Relaxed structures: Ge3Si5

In Ge3Si5, one Si atom in 20 (site 3 of 5) was replaced by B, Ga or Sb. All runs used one cell of 32 atoms, in which the atoms and the lattice relaxed.

B substituting for Si (site 3 of 5) in Ge3Si5 (P3m1), 1 in 20, relaxed in PBEsol (GPAW):
{"group": "P3m1", "cell": {"a": 7.707, "c": 12.761}, "sites": [["B", "1a", 0, 0, 0.4642], ["Ge", "1a", 0, 0, 0.7828], ["Ge", "1c", "2/3", "1/3", 0.0328], ["Ge", "1c", "2/3", "1/3", 0.5283], ["Ge", "3d", 0.0031, 0.5015, 0.7793], ["Ge", "3d", 0.1508, 0.3016, 0.5222], ["Ge", "3d", 0.1659, 0.3319, 0.037], ["Si", "1a", 0, 0, 0.3022], ["Si", "1a", 0, 0, 0.9696], ["Si", "1c", "2/3", "1/3", 0.2216], ["Si", "1c", "2/3", "1/3", 0.7164], ["Si", "3d", 0.0005, 0.5002, 0.2827], ["Si", "3d", 0.0021, 0.501, 0.9684], ["Si", "3d", 0.0044, 0.5022, 0.467], ["Si", "3d", 0.1633, 0.3266, 0.226], ["Si", "3d", 0.1648, 0.3295, 0.7114]]}

Ga substituting for Si (site 3 of 5) in Ge3Si5 (P3m1), 1 in 20, relaxed in PBEsol (GPAW):
{"group": "P3m1", "cell": {"a": 7.785, "c": 12.903}, "sites": [["Ga", "1a", 0, 0, 0.4617], ["Ge", "1a", 0, 0, 0.7815], ["Ge", "1c", "2/3", "1/3", 0.0356], ["Ge", "1c", "2/3", "1/3", 0.5287], ["Ge", "3d", 0.1672, 0.3344, 0.5323], ["Ge", "3d", 0.1674, 0.3348, 0.0327], ["Ge", "3d", 0.5007, 0.0015, 0.7826], ["Si", "1a", 0, 0, 0.2765], ["Si", "1a", 0, 0, 0.9691], ["Si", "1c", "2/3", "1/3", 0.2236], ["Si", "1c", "2/3", "1/3", 0.716], ["Si", "3d", 0.0013, 0.5006, 0.2819], ["Si", "3d", 0.0031, 0.5016, 0.4659], ["Si", "3d", 0.1667, 0.3335, 0.22], ["Si", "3d", 0.1678, 0.3356, 0.7178], ["Si", "3d", 0.5008, 0.0015, 0.9692]]}

Sb substituting for Si (site 3 of 5) in Ge3Si5 (P3m1), 1 in 20, relaxed in PBEsol (GPAW):
{"group": "P3m1", "cell": {"a": 7.85, "c": 12.866}, "sites": [["Ge", "1a", 0, 0, 0.7794], ["Ge", "1c", "2/3", "1/3", 0.0349], ["Ge", "1c", "2/3", "1/3", 0.5303], ["Ge", "3d", 0.1668, 0.3336, 0.0318], ["Ge", "3d", 0.1803, 0.3607, 0.5345], ["Ge", "3d", 0.501, 0.002, 0.7832], ["Sb", "1a", 0, 0, 0.4663], ["Si", "1a", 0, 0, 0.2667], ["Si", "1a", 0, 0, 0.9691], ["Si", "1c", "2/3", "1/3", 0.223], ["Si", "1c", "2/3", "1/3", 0.7182], ["Si", "3d", 0.1682, 0.3365, 0.2202], ["Si", "3d", 0.1683, 0.3366, 0.7212], ["Si", "3d", 0.5001, 0.0003, 0.2794], ["Si", "3d", 0.5007, 0.0014, 0.971], ["Si", "3d", 0.5018, 0.0036, 0.4629]]}
